Relaxed structures from a DFT study of C on O's site in Al2O3 (R-3c)

They can include metastable forms, forms that only their symmetry keeps from distorting, and reference structures, such as a clean host or a free molecule. Many lattices were held, and may come from another functional.

A supercell with the defect (32 Al, 1 C and 47 O atoms, charge -1, net moment 1 μB), relaxed in r2SCAN:
80
Lattice="-4.7539 -8.2341 0 -9.5079 0 0 -4.7539 -2.7447 -8.6536" pbc="T T T"
Al -14.261 -8.23 -8.416
Al -9.516 -8.212 -8.425
Al -11.892 -4.104 -8.402
Al -7.122 -4.108 -8.413
O -8.602 -9.563 -7.654
O -13.34 -9.605 -7.58
O -15.901 -8.333 -7.571
O -11.168 -8.328 -7.588
O -13.534 -6.745 -7.572
O -8.78 -6.735 -7.576
O -10.966 -5.477 -7.563
O -6.214 -5.491 -7.58
O -13.544 -4.22 -7.571
O -8.772 -4.223 -7.577
O -11.113 -2.619 -7.633
O -6.403 -2.618 -7.579
Al -11.89 -6.856 -6.724
Al -7.128 -6.854 -6.727
Al -9.508 -2.75 -6.726
Al -4.741 -2.661 -6.705
Al -16.605 -9.594 -6.269
Al -11.91 -9.601 -6.255
Al -14.26 -5.457 -6.237
Al -9.503 -5.496 -6.247
O -14.933 -9.7 -5.424
O -10.318 -9.674 -5.412
O -12.62 -8.119 -5.412
O -7.857 -8.093 -5.421
O -15.178 -6.856 -5.407
O -10.424 -6.868 -5.409
O -12.61 -5.632 -5.396
O -7.866 -5.606 -5.405
O -5.565 -4.052 -5.405
O -10.18 -4.026 -5.393
C -12.781 -2.745 -5.409
O -8.05 -2.745 -5.408
Al -9.506 -8.267 -4.58
Al -14.256 -8.227 -4.57
Al -7.156 -4.123 -4.562
Al -11.851 -4.129 -4.548
Al -11.882 -6.869 -4.09
Al -7.136 -6.867 -4.093
Al -4.741 -2.829 -4.113
Al -9.508 -2.739 -4.091
O -6.212 -8.246 -3.254
O -10.968 -8.232 -3.237
O -13.533 -6.986 -3.241
O -8.779 -6.976 -3.244
O -11.148 -5.388 -3.245
O -6.416 -5.393 -3.229
O -3.848 -4.16 -3.164
O -8.586 -4.118 -3.238
O -11.112 -2.868 -3.184
O -6.402 -2.869 -3.238
O -8.773 -1.264 -3.24
O -4.037 -1.268 -3.246
Al -9.507 -5.493 -2.401
Al -4.762 -5.511 -2.392
Al -7.122 -1.381 -2.404
Al -2.385 -1.385 -2.415
Al -14.262 -8.245 -1.926
Al -9.51 -8.236 -1.933
Al -11.894 -4.119 -1.917
Al -7.13 -4.118 -1.923
O -12.613 -8.353 -1.089
O -7.86 -8.344 -1.087
O -5.495 -6.753 -1.102
O -10.237 -6.747 -1.092
O -12.8 -5.49 -1.082
O -8.054 -5.49 -1.081
O -10.235 -4.235 -1.071
O -5.493 -4.227 -1.062
O -7.86 -2.637 -1.077
O -3.106 -2.628 -1.075
O -10.428 -1.366 -1.074
O -5.674 -1.378 -1.089
Al -11.894 -6.86 -0.247
Al -7.13 -6.861 -0.241
Al -9.51 -2.743 -0.231
Al -4.754 -2.734 -0.238

A supercell with the defect (64 Al, 1 C and 95 O atoms, charge -1, net moment 1 μB), relaxed in r2SCAN:
160
Lattice="9.5079 -5.4894 -4.3268 0 10.9788 -4.3268 9.5079 5.4894 4.3268" pbc="T T T"
O 10.225 4.019 -7.569
Al 9.521 5.583 -6.707
Al 7.098 6.868 -6.256
Al 11.927 6.871 -6.271
Al 9.509 2.783 -6.233
O 8.584 1.376 -5.407
O 11.161 2.601 -5.392
O 8.69 4.182 -5.401
O 6.182 5.489 -5.408
C 10.988 5.489 -5.408
O 4.015 6.754 -5.402
O 8.69 6.797 -5.416
O 13.604 6.769 -5.426
O 6.381 8.357 -5.417
O 11.161 8.378 -5.424
O 8.584 9.603 -5.409
Al 9.507 0.011 -4.568
Al 7.098 4.111 -4.561
Al 4.746 8.244 -4.564
Al 9.509 8.196 -4.584
Al 14.278 8.239 -4.57
Al 11.927 4.108 -4.546
Al 9.495 -2.721 -4.113
Al 7.126 1.371 -4.085
Al 11.88 1.37 -4.084
Al 9.521 5.396 -4.11
Al 4.744 5.495 -4.088
Al 14.272 5.493 -4.089
Al 2.371 9.627 -4.068
Al 7.138 9.601 -4.091
Al 11.88 9.596 -4.096
Al 16.649 9.617 -4.078
O 10.416 -4.067 -3.338
O 7.842 -2.838 -3.27
O 10.233 -1.252 -3.254
O 12.807 8.224 -3.252
O 17.557 8.233 -3.251
O 3.155 11.109 -3.306
O 17.363 11.107 -3.25
O 8.047 0 -3.245
O 12.807 0 -3.245
O 5.478 1.259 -3.244
O 10.233 1.252 -3.236
O 7.842 2.838 -3.22
O 12.623 2.84 -3.236
O 5.661 4.117 -3.246
O 10.416 4.067 -3.152
O 15.197 4.116 -3.239
O 3.101 5.385 -3.246
O 7.855 5.361 -3.24
O 12.663 5.359 -3.184
O 0.729 6.979 -3.243
O 5.484 6.972 -3.246
O 10.225 6.96 -3.248
O 15.001 6.975 -3.241
O 3.299 8.244 -3.238
O 8.049 8.235 -3.239
O 5.493 9.493 -3.249
O 10.237 9.49 -3.247
O 14.992 9.496 -3.244
O 7.865 11.087 -3.247
O 12.609 11.083 -3.244
O 10.428 12.345 -3.232
Al 7.126 -1.371 -2.405
Al 11.88 -1.37 -2.406
Al 4.749 2.743 -2.405
Al 9.495 2.721 -2.377
Al 14.267 2.746 -2.4
Al 11.879 6.841 -2.422
Al 2.372 6.872 -2.394
Al 7.142 6.852 -2.412
Al 16.646 6.868 -2.399
Al 4.765 10.975 -2.401
Al 9.51 10.968 -2.402
Al 14.252 10.973 -2.402
Al 4.75 0.002 -1.923
Al 9.507 -0.011 -1.922
Al 14.263 0 -1.923
Al 2.38 4.126 -1.934
Al 7.134 4.112 -1.921
Al 11.872 4.103 -1.91
Al 16.638 4.12 -1.928
Al 4.771 8.229 -1.92
Al 9.51 8.225 -1.937
Al 14.254 8.224 -1.926
Al 7.14 12.354 -1.92
Al 11.878 12.356 -1.916
O 3.831 -1.373 -1.089
O 13.349 -1.368 -1.08
O 6.401 -0.107 -1.084
O 11.157 -0.104 -1.082
O 15.911 -0.107 -1.082
O 4.023 1.496 -1.097
O 8.78 1.472 -1.072
O 13.536 1.478 -1.076
O 6.209 2.745 -1.078
O 15.717 2.745 -1.086
O 1.459 2.762 -1.116
O 4.028 4.011 -1.087
O 8.767 3.993 -1.054
O 13.531 3.993 -1.066
O 18.287 4.018 -1.092
O 1.65 5.593 -1.081
O 6.403 5.596 -1.081
O 11.156 5.597 -1.07
O 15.909 5.596 -1.08
O 3.841 6.857 -1.083
O 8.591 6.853 -1.083
O 13.339 6.862 -1.074
O 6.417 8.113 -1.082
O 11.156 8.119 -1.089
O 15.889 8.111 -1.073
O 4.096 9.699 -1.064
O 8.787 9.715 -1.084
O 13.523 9.714 -1.088
O 6.242 10.979 -1.082
O 10.966 10.979 -1.082
O 8.787 12.243 -1.079
O 6.417 13.844 -1.081
O 11.156 13.839 -1.075
O 10.967 2.728 -1.047
Al 2.364 1.387 -0.254
Al 7.13 1.37 -0.235
Al 11.888 1.364 -0.229
Al 16.642 1.377 -0.243
Al 4.756 5.489 -0.24
Al 9.508 5.482 -0.24
Al 14.258 5.487 -0.241
Al 7.14 9.604 -0.243
Al 11.878 9.602 -0.247
Al 9.51 13.733 -0.226
Al 4.759 2.743 0.236
Al 14.256 2.746 0.242
Al 7.135 6.86 0.235
Al 11.884 6.86 0.23
Al 9.51 10.989 0.239
Al 9.513 2.741 0.254
O 5.689 1.373 1.076
O 15.169 1.373 1.083
O 3.116 2.649 1.073
O 7.865 2.632 1.09
O 12.612 2.629 1.092
O 5.486 4.229 1.081
O 10.236 4.227 1.089
O 14.986 4.231 1.081
O 8.051 5.489 1.082
O 12.803 5.489 1.082
O 5.486 6.75 1.082
O 10.236 6.751 1.075
O 7.865 8.347 1.073
O 12.612 8.35 1.071
O 10.428 9.613 1.069
O 7.865 10.871 1.084
Al 7.135 4.118 1.929
Al 11.884 4.119 1.934
Al 9.513 8.238 1.909
Al 9.508 5.496 2.403
O 8.591 4.126 3.247
O 11.156 5.382 3.234
O 8.767 6.986 3.218

A supercell with the defect (32 Al, 1 C and 47 O atoms, charge -1, net moment 1 μB), relaxed in HSE06:
80
Lattice="-4.7509 -8.2288 0 -9.5018 0 0 -4.7509 -2.7429 -8.6486" pbc="T T T"
Al -14.252 -8.225 -8.41
Al -9.509 -8.206 -8.419
Al -11.885 -4.101 -8.395
Al -7.117 -4.106 -8.408
O -13.331 -9.599 -7.575
O -8.596 -9.556 -7.65
O -15.89 -8.328 -7.566
O -11.161 -8.322 -7.584
O -13.526 -6.74 -7.568
O -8.774 -6.73 -7.571
O -10.958 -5.473 -7.559
O -6.21 -5.487 -7.576
O -13.535 -4.218 -7.566
O -8.765 -4.22 -7.572
O -11.106 -2.618 -7.628
O -6.398 -2.616 -7.575
Al -11.882 -6.852 -6.721
Al -7.123 -6.849 -6.723
Al -9.501 -2.749 -6.723
Al -4.738 -2.658 -6.703
Al -16.592 -9.586 -6.264
Al -11.902 -9.594 -6.25
Al -14.25 -5.452 -6.232
Al -9.496 -5.493 -6.242
O -14.922 -9.694 -5.42
O -10.31 -9.668 -5.41
O -12.612 -8.114 -5.409
O -7.851 -8.087 -5.417
O -15.168 -6.851 -5.404
O -10.417 -6.864 -5.406
O -12.601 -5.63 -5.393
O -7.86 -5.603 -5.402
O -10.172 -4.023 -5.391
O -5.561 -4.05 -5.4
C -12.773 -2.743 -5.406
O -8.045 -2.743 -5.405
Al -9.499 -8.262 -4.579
Al -14.246 -8.222 -4.568
Al -7.152 -4.121 -4.56
Al -11.842 -4.128 -4.546
Al -11.873 -6.866 -4.087
Al -7.131 -6.863 -4.089
Al -4.739 -2.828 -4.108
Al -9.501 -2.736 -4.087
O -6.207 -8.241 -3.252
O -10.961 -8.227 -3.235
O -13.524 -6.982 -3.239
O -8.774 -6.972 -3.242
O -11.14 -5.384 -3.244
O -6.411 -5.39 -3.226
O -3.845 -4.158 -3.161
O -8.58 -4.115 -3.235
O -11.104 -2.866 -3.182
O -6.397 -2.867 -3.236
O -8.766 -1.263 -3.238
O -4.034 -1.266 -3.244
Al -9.501 -5.489 -2.4
Al -4.758 -5.508 -2.391
Al -7.117 -1.38 -2.403
Al -2.383 -1.384 -2.415
Al -14.252 -8.24 -1.923
Al -9.503 -8.23 -1.931
Al -11.887 -4.116 -1.914
Al -7.125 -4.115 -1.92
O -12.604 -8.348 -1.088
O -7.854 -8.339 -1.086
O -10.23 -6.742 -1.092
O -5.49 -6.749 -1.102
O -12.791 -5.486 -1.081
O -8.049 -5.486 -1.081
O -10.228 -4.232 -1.07
O -5.489 -4.225 -1.061
O -7.855 -2.635 -1.076
O -3.104 -2.626 -1.074
O -10.421 -1.366 -1.073
O -5.67 -1.377 -1.088
Al -11.887 -6.855 -0.247
Al -7.125 -6.857 -0.242
Al -9.503 -2.741 -0.231
Al -4.75 -2.732 -0.238

A supercell with the defect (32 Al, 1 C and 47 O atoms, charge -1, net moment 1 μB), relaxed in PBEsol:
80
Lattice="-4.7727 -8.2666 0 -9.5455 0 0 -4.7727 -2.7555 -8.6721" pbc="T T T"
Al -14.317 -8.263 -8.43
Al -9.553 -8.244 -8.44
Al -11.939 -4.12 -8.415
Al -7.15 -4.124 -8.428
O -8.633 -9.6 -7.669
O -13.391 -9.644 -7.597
O -15.964 -8.367 -7.587
O -11.213 -8.363 -7.604
O -13.588 -6.769 -7.588
O -8.815 -6.759 -7.592
O -11.006 -5.499 -7.579
O -6.236 -5.513 -7.597
O -13.598 -4.237 -7.586
O -8.807 -4.241 -7.593
O -11.157 -2.628 -7.649
O -6.429 -2.627 -7.595
Al -11.936 -6.884 -6.741
Al -7.155 -6.88 -6.744
Al -9.545 -2.762 -6.743
Al -4.76 -2.671 -6.722
Al -16.671 -9.631 -6.278
Al -11.958 -9.638 -6.266
Al -9.54 -5.519 -6.257
Al -14.315 -5.477 -6.247
O -14.989 -9.74 -5.435
O -10.358 -9.715 -5.421
O -12.669 -8.15 -5.424
O -7.887 -8.122 -5.433
O -15.239 -6.882 -5.418
O -10.466 -6.896 -5.421
O -12.658 -5.658 -5.407
O -7.896 -5.631 -5.416
O -5.587 -4.066 -5.419
O -10.218 -4.04 -5.404
C -12.834 -2.756 -5.421
O -8.084 -2.756 -5.42
Al -14.312 -8.259 -4.583
Al -9.542 -8.301 -4.593
Al -11.899 -4.146 -4.561
Al -7.185 -4.14 -4.574
Al -11.928 -6.897 -4.095
Al -7.163 -6.894 -4.098
Al -4.761 -2.84 -4.119
Al -9.545 -2.749 -4.097
O -6.234 -8.278 -3.261
O -8.814 -7.006 -3.251
O -11.192 -5.408 -3.252
O -4.053 -1.272 -3.254
O -11.008 -8.264 -3.244
O -13.586 -7.015 -3.247
O -6.442 -5.412 -3.235
O -3.86 -4.177 -3.171
O -8.618 -4.133 -3.244
O -11.155 -2.881 -3.189
O -6.428 -2.882 -3.245
O -8.808 -1.267 -3.247
Al -9.544 -5.515 -2.409
Al -4.78 -5.533 -2.4
Al -7.15 -1.386 -2.412
Al -2.393 -1.391 -2.425
Al -14.317 -8.277 -1.926
Al -9.547 -8.267 -1.933
Al -11.941 -4.136 -1.918
Al -7.158 -4.134 -1.923
O -12.661 -8.388 -1.09
O -7.889 -8.379 -1.09
O -10.276 -6.771 -1.094
O -5.515 -6.778 -1.104
O -12.852 -5.511 -1.084
O -8.087 -5.511 -1.083
O -10.274 -4.254 -1.074
O -5.514 -4.246 -1.064
O -7.89 -2.646 -1.078
O -3.117 -2.637 -1.078
O -10.471 -1.371 -1.076
O -5.697 -1.384 -1.091
Al -11.941 -6.886 -0.25
Al -7.157 -6.888 -0.244
Al -9.547 -2.755 -0.235
Al -4.772 -2.745 -0.241
